Relaxed structures: TlFeSe2

A uniaxial stress strained TlFeSe2 along [010]. Positive strain is tensile. The atoms and the rest of the lattice relaxed, so that the only stress is the imposed one.

TlFeSe2 (C2/m), not the ground state, relaxed in r2SCAN (doubtful):
{"group": "C2/m", "cell": {"a": 12.025, "b": 5.252, "c": 7.059, "beta": 118.35}, "sites": [["Fe", "4g", 0, 0.2487, 0], ["Se", "4i", 0.0405, 0.5, 0.2829], ["Se", "4i", 0.1665, 0, 0.0711], ["Tl", "4i", 0.1789, 0, 0.631]]}

TlFeSe2 (C2/m), not the ground state, relaxed in HSE03 (doubtful):
{"group": "C2/m", "cell": {"a": 12.227, "b": 5.182, "c": 7.463, "beta": 118.81}, "sites": [["Fe", "4g", 0, 0.241, 0], ["Se", "4i", 0.0393, 0.5, 0.2673], ["Se", "4i", 0.1665, 0, 0.0661], ["Tl", "4i", 0.1865, 0, 0.6474]]}

TlFeSe2 (C2/m), not the ground state, relaxed in HSE06 (doubtful):
{"group": "C2/m", "cell": {"a": 12.307, "b": 5.189, "c": 7.539, "beta": 119.26}, "sites": [["Fe", "4g", 0, 0.2413, 0], ["Se", "4i", 0.0383, 0.5, 0.2651], ["Se", "4i", 0.1658, 0, 0.068], ["Tl", "4i", 0.1895, 0, 0.6488]]}

TlFeSe2 (C2/m), -1% uniaxial strain along [010], not the ground state, relaxed in r2SCAN (doubtful):
{"group": "C2/m", "cell": {"a": 12.038, "b": 5.201, "c": 7.08, "beta": 118.12}, "sites": [["Fe", "4g", 0, 0.2489, 0], ["Se", "4i", 0.0403, 0.5, 0.2826], ["Se", "4i", 0.1665, 0, 0.0703], ["Tl", "4i", 0.1792, 0, 0.6321]]}

TlFeSe2 (C2/m), -1% uniaxial strain along [010], not the ground state, relaxed in PBEsol (doubtful):
{"group": "C2/m", "cell": {"a": 11.663, "b": 5.141, "c": 6.879, "beta": 117.69}, "sites": [["Fe", "4g", 0, 0.2488, 0], ["Se", "4i", 0.0373, 0.5, 0.2884], ["Se", "4i", 0.1716, 0, 0.073], ["Tl", "4i", 0.1786, 0, 0.6233]]}

TlFeSe2 (C2/m), -1% uniaxial strain along [010], not the ground state, relaxed in HSE03 (doubtful):
{"group": "C2/m", "cell": {"a": 12.232, "b": 5.129, "c": 7.475, "beta": 118.57}, "sites": [["Fe", "4g", 0, 0.2418, 0], ["Se", "4i", 0.0396, 0.5, 0.2681], ["Se", "4i", 0.1663, 0, 0.0648], ["Tl", "4i", 0.1863, 0, 0.6476]]}

TlFeSe2 (C2/m), -1% uniaxial strain along [010], not the ground state, relaxed in HSE06 (doubtful):
{"group": "C2/m", "cell": {"a": 12.309, "b": 5.136, "c": 7.548, "beta": 119.04}, "sites": [["Fe", "4g", 0, 0.2421, 0], ["Se", "4i", 0.0387, 0.5, 0.2661], ["Se", "4i", 0.1656, 0, 0.0667], ["Tl", "4i", 0.1892, 0, 0.6488]]}

TlFeSe2 (C2/m), -2% uniaxial strain along [010], not the ground state, relaxed in r2SCAN (doubtful):
{"group": "C2/m", "cell": {"a": 12.05, "b": 5.148, "c": 7.104, "beta": 117.86}, "sites": [["Fe", "4g", 0, 0.249, 0], ["Se", "4i", 0.0401, 0.5, 0.2824], ["Se", "4i", 0.1664, 0, 0.0692], ["Tl", "4i", 0.1794, 0, 0.6329]]}

TlFeSe2 (C2/m), -2% uniaxial strain along [010], not the ground state, relaxed in PBEsol (doubtful):
{"group": "C2/m", "cell": {"a": 11.678, "b": 5.089, "c": 6.905, "beta": 117.43}, "sites": [["Fe", "4g", 0, 0.249, 0], ["Se", "4i", 0.0372, 0.5, 0.2881], ["Se", "4i", 0.1715, 0, 0.0718], ["Tl", "4i", 0.1789, 0, 0.6242]]}

TlFeSe2 (C2/m), -2% uniaxial strain along [010], not the ground state, relaxed in HSE03 (doubtful):
{"group": "C2/m", "cell": {"a": 12.227, "b": 5.077, "c": 7.489, "beta": 118.28}, "sites": [["Fe", "4g", 0, 0.2427, 0], ["Se", "4i", 0.0397, 0.5, 0.2687], ["Se", "4i", 0.1662, 0, 0.0638], ["Tl", "4i", 0.1862, 0, 0.648]]}

TlFeSe2 (C2/m), -2% uniaxial strain along [010], not the ground state, relaxed in HSE06 (doubtful):
{"group": "C2/m", "cell": {"a": 12.301, "b": 5.085, "c": 7.561, "beta": 118.77}, "sites": [["Fe", "4g", 0, 0.2431, 0], ["Se", "4i", 0.0388, 0.5, 0.2669], ["Se", "4i", 0.1655, 0, 0.0657], ["Tl", "4i", 0.189, 0, 0.6487]]}

TlFeSe2 (C2/m), -3% uniaxial strain along [010], not the ground state, relaxed in r2SCAN (doubtful):
{"group": "C2/m", "cell": {"a": 12.066, "b": 5.096, "c": 7.126, "beta": 117.58}, "sites": [["Fe", "4g", 0, 0.2493, 0], ["Se", "4i", 0.04, 0.5, 0.2823], ["Se", "4i", 0.1663, 0, 0.068], ["Tl", "4i", 0.1796, 0, 0.6338]]}

TlFeSe2 (C2/m), -3% uniaxial strain along [010], not the ground state, relaxed in PBEsol (doubtful):
{"group": "C2/m", "cell": {"a": 11.693, "b": 5.038, "c": 6.931, "beta": 117.21}, "sites": [["Fe", "4g", 0, 0.2491, 0], ["Se", "4i", 0.037, 0.5, 0.2878], ["Se", "4i", 0.1714, 0, 0.0706], ["Tl", "4i", 0.1791, 0, 0.6251]]}

TlFeSe2 (C2/m), -3% uniaxial strain along [010], not the ground state, relaxed in HSE03 (doubtful):
{"group": "C2/m", "cell": {"a": 12.212, "b": 5.025, "c": 7.502, "beta": 117.94}, "sites": [["Fe", "4g", 0, 0.2435, 0], ["Se", "4i", 0.0396, 0.5, 0.2692], ["Se", "4i", 0.1663, 0, 0.0629], ["Tl", "4i", 0.1859, 0, 0.6485]]}

TlFeSe2 (C2/m), -3% uniaxial strain along [010], not the ground state, relaxed in HSE06 (doubtful):
{"group": "C2/m", "cell": {"a": 12.307, "b": 5.033, "c": 7.597, "beta": 118.66}, "sites": [["Fe", "4g", 0, 0.244, 0], ["Se", "4i", 0.0391, 0.5, 0.2671], ["Se", "4i", 0.1655, 0, 0.0647], ["Tl", "4i", 0.1887, 0, 0.6496]]}

TlFeSe2 (C2/m), -3% uniaxial strain along [010], other dimensions held, not the ground state, relaxed in r2SCAN (doubtful):
{"group": "C2/m", "cell": {"a": 12.024, "b": 5.096, "c": 7.057, "beta": 118.35}, "sites": [["Fe", "4g", 0, 0.2489, 0], ["Se", "4i", 0.0412, 0.5, 0.2857], ["Se", "4i", 0.1676, 0, 0.0701], ["Tl", "4i", 0.1779, 0, 0.63]]}

TlFeSe2 (C2/m), -3% uniaxial strain along [010], other dimensions held, not the ground state, relaxed in PBEsol (doubtful):
{"group": "C2/m", "cell": {"a": 11.652, "b": 5.038, "c": 6.856, "beta": 117.96}, "sites": [["Fe", "4g", 0, 0.2489, 0], ["Se", "4i", 0.0381, 0.5, 0.2915], ["Se", "4i", 0.1727, 0, 0.0728], ["Tl", "4i", 0.1775, 0, 0.6217]]}

TlFeSe2 (C2/m), -3% uniaxial strain along [010], other dimensions held, not the ground state, relaxed in HSE03 (doubtful):
{"group": "C2/m", "cell": {"a": 12.235, "b": 5.025, "c": 7.466, "beta": 118.83}, "sites": [["Fe", "4g", 0, 0.2433, 0], ["Se", "4i", 0.0414, 0.5, 0.272], ["Se", "4i", 0.1666, 0, 0.0635], ["Tl", "4i", 0.1848, 0, 0.6455]]}

TlFeSe2 (C2/m), -3% uniaxial strain along [010], other dimensions held, not the ground state, relaxed in HSE06 (doubtful):
{"group": "C2/m", "cell": {"a": 12.32, "b": 5.033, "c": 7.547, "beta": 119.28}, "sites": [["Fe", "4g", 0, 0.2438, 0], ["Se", "4i", 0.0403, 0.5, 0.2698], ["Se", "4i", 0.1658, 0, 0.0654], ["Tl", "4i", 0.1877, 0, 0.646]]}
